Relaxed structures: Hf3TiS4Se4

Sheets with different numbers of (100) layers were taken from layered Hf3TiS4Se4, stacked as in the bulk. Indices refer to the conventional cell of the ordered crystal (Cm). Each sheet stands free in vacuum, and its atoms and in-plane lattice relaxed.

Hf3TiS4Se4 (Cm), relaxed in rVV10 (our DFT code):
{"group": "Cm", "cell": {"a": 13.695, "b": 3.685, "c": 12.725, "beta": 118.09}, "sites": [["Hf", "2a", 0.4943, 0, 0.7397], ["Hf", "2a", 0.495, 0.5, 0.9944], ["Hf", "2a", 0.4989, 0, 0.2562], ["S", "2a", 0.1143, 0, 0.7196], ["S", "2a", 0.3767, 0.5, 0.7676], ["S", "2a", 0.3828, 0, 0.515], ["S", "2a", 0.3837, 0.5, 0.2836], ["Se", "2a", 0.1302, 0.5, 0.9791], ["Se", "2a", 0.1307, 0.5, 0.4921], ["Se", "2a", 0.1322, 0, 0.234], ["Se", "2a", 0.3639, 0, 0.0177], ["Ti", "2a", 0.4974, 0.5, 0.501]]}

Hf3TiS4Se4 (Cm), relaxed in r2SCAN+D3(BJ) (our DFT code):
{"group": "Cm", "cell": {"a": 13.661, "b": 3.645, "c": 12.588, "beta": 117.73}, "sites": [["Hf", "2a", 0.4943, 0, 0.7403], ["Hf", "2a", 0.4959, 0.5, 0.9953], ["Hf", "2a", 0.4989, 0, 0.256], ["S", "2a", 0.1128, 0, 0.7183], ["S", "2a", 0.3785, 0.5, 0.7688], ["S", "2a", 0.3843, 0, 0.5161], ["S", "2a", 0.3852, 0.5, 0.2843], ["Se", "2a", 0.1278, 0.5, 0.4903], ["Se", "2a", 0.128, 0.5, 0.9773], ["Se", "2a", 0.1296, 0, 0.2326], ["Se", "2a", 0.3668, 0, 0.019], ["Ti", "2a", 0.4979, 0.5, 0.5015]]}

Hf3TiS4Se4 (Cm), relaxed in r2SCAN+rVV10 (our DFT code):
{"group": "Cm", "cell": {"a": 13.679, "b": 3.646, "c": 12.594, "beta": 117.69}, "sites": [["Hf", "2a", 0.4946, 0, 0.7403], ["Hf", "2a", 0.4959, 0.5, 0.9952], ["Hf", "2a", 0.4987, 0, 0.2557], ["S", "2a", 0.1128, 0, 0.7184], ["S", "2a", 0.3787, 0.5, 0.769], ["S", "2a", 0.3844, 0, 0.5164], ["S", "2a", 0.3851, 0.5, 0.2843], ["Se", "2a", 0.1276, 0.5, 0.4901], ["Se", "2a", 0.128, 0.5, 0.9775], ["Se", "2a", 0.1294, 0, 0.2326], ["Se", "2a", 0.3668, 0, 0.019], ["Ti", "2a", 0.4979, 0.5, 0.5013]]}

A sheet of Hf3TiS4Se4 (Cm), 1 layer, relaxed in HSE06+D3 (VASP):
12
Lattice="3.6331 0 0 0 12.5489 0 0 0 16.2419" pbc="T T F"
Se 1.817 1.091 6.53
S 1.817 7.199 6.746
S 0 10.422 6.665
S 0 4.296 6.771
Hf 1.817 3.218 8.144
Ti 0 6.307 8.126
Hf 1.817 9.324 8.056
Hf 0 12.515 8.098
S 0 8.303 9.49
Se 0 2.093 9.721
Se 1.817 5.359 9.694
Se 1.817 11.44 9.694

A sheet of Hf3TiS4Se4 (Cm), 1 layer, relaxed in rVV10 (our DFT code):
12
Lattice="3.6963 0 0 0 12.719 0 0 0 16.2419" pbc="T T F"
Se 1.848 1.112 6.498
S 1.848 7.299 6.732
S 0 10.559 6.651
S 0 4.354 6.755
Hf 1.848 3.263 8.142
Ti 0 6.387 8.112
Hf 1.848 9.443 8.064
Hf 0 12.677 8.085
S 0 8.42 9.509
Se 0 2.123 9.746
Se 1.848 5.429 9.722
Se 1.848 11.607 9.72

A sheet of Hf3TiS4Se4 (Cm), 1 layer, relaxed in r2SCAN+D3(BJ) (our DFT code):
12
Lattice="3.6596 0 0 0 12.6015 0 0 0 16.2419" pbc="T T F"
Se 1.83 1.095 6.531
S 1.83 7.234 6.749
S 0 10.462 6.671
S 0 4.313 6.768
Hf 1.83 3.232 8.139
Ti 0 6.331 8.122
Hf 1.83 9.361 8.065
Hf 0 12.565 8.095
S 0 8.34 9.495
Se 0 2.106 9.715
Se 1.83 5.376 9.691
Se 1.83 11.495 9.695

A sheet of Hf3TiS4Se4 (Cm), 1 layer, relaxed in r2SCAN+rVV10 (our DFT code):
12
Lattice="3.657 0 0 0 12.5936 0 0 0 16.2419" pbc="T T F"
Se 1.828 1.093 6.531
S 1.828 7.23 6.748
S 0 10.456 6.671
S 0 4.31 6.766
Hf 1.828 3.229 8.138
Ti 0 6.326 8.121
Hf 1.828 9.356 8.066
Hf 0 12.557 8.096
S 0 8.336 9.496
Se 0 2.105 9.716
Se 1.828 5.371 9.691
Se 1.828 11.489 9.695

A sheet of Hf3TiS4Se4 (Cm), 2 layers, relaxed in HSE06+D3 (VASP):
24
Lattice="3.6303 0 0 0 12.5389 0 0 0 22.2836" pbc="T T F"
Se 1.815 1.077 6.416
S 0 10.381 6.577
S 0 4.286 6.68
S 1.815 7.173 6.675
Hf 1.815 3.198 8.042
Hf 1.815 9.299 7.982
Hf 0 12.49 7.984
Ti 0 6.286 8.058
S 0 8.28 9.42
Se 0 2.067 9.613
Se 1.815 5.321 9.612
Se 1.815 11.431 9.587
Se 0 10.457 12.685
S 1.815 7.266 12.804
S 1.815 1.125 12.895
S 0 4.041 12.861
Ti 1.815 3.145 14.234
Hf 0 6.161 14.186
Hf 0 0.058 14.276
Hf 1.815 9.346 14.255
S 1.815 5.13 15.611
Se 0 2.202 15.811
Se 0 8.259 15.845
Se 1.815 11.479 15.863

A sheet of Hf3TiS4Se4 (Cm), 2 layers, relaxed in rVV10 (our DFT code):
24
Lattice="3.6951 0 0 0 12.7158 0 0 0 22.2836" pbc="T T F"
Se 1.848 1.107 6.457
S 0 10.514 6.659
S 0 4.361 6.757
S 1.848 7.277 6.777
Hf 0 12.664 8.042
Hf 1.848 3.248 8.117
Hf 1.848 9.424 8.093
Ti 0 6.375 8.168
S 0 8.409 9.556
Se 0 2.099 9.718
Se 1.848 5.382 9.75
Se 1.848 11.624 9.692
Se 0 10.597 12.576
S 0 4.105 12.732
S 1.848 7.372 12.698
S 1.848 1.13 12.772
Ti 1.848 3.173 14.102
Hf 0 6.234 14.1
Hf 0 0.056 14.184
Hf 1.848 9.463 14.17
S 1.848 5.199 15.527
Se 0 2.237 15.73
Se 0 8.375 15.793
Se 1.848 11.65 15.801

A sheet of Hf3TiS4Se4 (Cm), 2 layers, relaxed in r2SCAN+D3(BJ) (our DFT code):
24
Lattice="3.6558 0 0 0 12.5906 0 0 0 22.2836" pbc="T T F"
Se 1.828 1.088 6.493
S 0 10.413 6.676
S 0 4.313 6.768
S 1.828 7.208 6.785
Hf 1.828 3.213 8.118
Hf 1.828 9.336 8.091
Hf 0 12.542 8.055
Ti 0 6.312 8.165
S 0 8.321 9.532
Se 0 2.079 9.688
Se 1.828 5.329 9.711
Se 1.828 11.5 9.667
Se 0 10.491 12.61
S 1.828 7.3 12.721
S 1.828 1.12 12.793
S 0 4.067 12.757
Ti 1.828 3.148 14.119
Hf 0 6.181 14.102
Hf 0 0.055 14.184
Hf 1.828 9.377 14.178
S 1.828 5.148 15.516
Se 0 2.212 15.705
Se 0 8.29 15.766
Se 1.828 11.536 15.773

A sheet of Hf3TiS4Se4 (Cm), 2 layers, relaxed in r2SCAN+rVV10 (our DFT code):
24
Lattice="3.6556 0 0 0 12.5887 0 0 0 22.2836" pbc="T T F"
Se 1.828 1.083 6.488
S 0 10.41 6.67
S 0 4.308 6.759
S 1.828 7.206 6.775
Hf 1.828 3.209 8.112
Hf 1.828 9.333 8.086
Hf 0 12.537 8.051
Ti 0 6.307 8.154
S 0 8.317 9.527
Se 0 2.077 9.684
Se 1.828 5.326 9.704
Se 1.828 11.496 9.665
Se 0 10.491 12.613
S 1.828 7.301 12.725
S 1.828 1.123 12.798
S 0 4.069 12.763
Ti 1.828 3.15 14.129
Hf 0 6.183 14.109
Hf 0 0.057 14.188
Hf 1.828 9.379 14.184
S 1.828 5.151 15.526
Se 0 2.212 15.713
Se 0 8.293 15.771
Se 1.828 11.536 15.778
